Computed properties of InGaSbP3 (P3m1)

This crystal was modelled from InGaAlP3 (P3m1; itself made from AlP by substitution) by replacing Al by Sb.

Method
The geometry is from r2SCAN (VASP, 450 eV cutoff) under symmetry constraints. Values from PBEsol (VASP) and the machine-learned potential PET-OMAD-S follow a separate relaxation.

Computing times, on virtual CPUs of a shared Intel Xeon server
Method | k-points | One run
r2SCAN (VASP) | 11×11×4 | 3.4 min on 1 CPU
PBEsol (VASP) | 11×11×4 | 90 s on 1 CPU
LAK (VASP) | 11×11×4 | 7.4 min on 1 CPU
HSE03 (VASP) | 6×6×2 | 4.7 min on 8 CPUs
PET-OMAD-S | n/a | under 1 s on 1 CPU
One run is the wall time to compute the 6-atom cell from scratch, at fixed geometry with those k-points, plus any analysis of its bands, orbitals and charges, which differs between methods.

The formation energy's elemental references include orthorhombic P. The density of states is a broadened average over interpolated bands, and can be 20% or more from the value at the Fermi level itself.

Structure
Trigonal, P3m1 (No. 156), with a = 4.369 Å, c = 8.970 Å
Sb 1b (1/3, 2/3, 0.706)
P 1c (2/3, 1/3, 0.056), 1b (1/3, 2/3, 0.423), 1a (0, 0, 0.728)
Ga 1a (0, 0, 0.996)
In 1c (2/3, 1/3, 0.341)

Stability
At 0 K, PET-OMAD-S finds no imaginary vibration in a supercell of 24 atoms.

Properties
Method | Formation energy (eV/atom) | Volume per atom (Å³) | Bulk modulus (GPa) | Density of states at E_F (states/eV per atom)
r2SCAN | −0.014 | 24.72 | n/a | 0.15
PBEsol | 0.051 | 24.19 | n/a | 0.16
PET-OMAD-S | 0.052 | 24.42 | 52 | n/a

It has no band gap in r2SCAN. Local-orbital rev-vdW-DF2 in the program CP2K has no result, as it failed a test of convergence.